Relaxed structures: Al4P3As

One point defect at a time was put into Al4P3As: P vacancy (site 2 of 3); Al-on-P antisite (site 2 of 3). The perfect cell has 32 atoms. Its lattice was held, and the atoms relaxed.

A neutral P vacancy (site 2 of 3) in Al4P3As (R3m), 32-atom cell, spin-polarized, relaxed in PBE (GPAW):
{"group": "R3m", "cell": {"a": 7.872, "c": 38.568}, "sites": [["Al", "3a", 0, 0, 0.2509], ["Al", "3a", 0, 0, 0.5029], ["Al", "3a", 0, 0, 0.7481], ["Al", "3a", 0, 0, 0.9901], ["Al", "9b", 0.0003, 0.5002, 0.5023], ["Al", "9b", 0.0018, 0.5009, 0.9999], ["Al", "9b", 0.0033, 0.5017, 0.747], ["Al", "9b", 0.1683, 0.3367, 0.5862], ["As", "3a", 0, 0, 0.4367], ["As", "9b", 0.1668, 0.3335, 0.7712], ["P", "3a", 0, 0, 0.189], ["P", "3a", 0, 0, 0.6863], ["P", "9b", 0.0012, 0.5006, 0.9381], ["P", "9b", 0.0084, 0.5042, 0.6844], ["P", "9b", 0.168, 0.3361, 0.5236]]}

A neutral Al-on-P antisite (site 2 of 3) in Al4P3As (R3m), 32-atom cell, spin-polarized, relaxed in PBE (GPAW):
{"group": "R3m", "cell": {"a": 7.872, "c": 38.568}, "sites": [["Al", "3a", 0, 0, 0.0044], ["Al", "3a", 0, 0, 0.25], ["Al", "3a", 0, 0, 0.5002], ["Al", "3a", 0, 0, 0.7482], ["Al", "3a", 0, 0, 0.9402], ["Al", "9b", 0.0167, 0.5084, 0.2481], ["Al", "9b", 0.1667, 0.3335, 0.3334], ["Al", "9b", 0.167, 0.334, 0.8349], ["Al", "9b", 0.1678, 0.3355, 0.082], ["As", "3a", 0, 0, 0.4376], ["As", "9b", 0.1668, 0.3335, 0.771], ["P", "3a", 0, 0, 0.1884], ["P", "3a", 0, 0, 0.6863], ["P", "9b", 0.0021, 0.501, 0.9378], ["P", "9b", 0.0034, 0.5017, 0.187], ["P", "9b", 0.169, 0.3381, 0.0209]]}
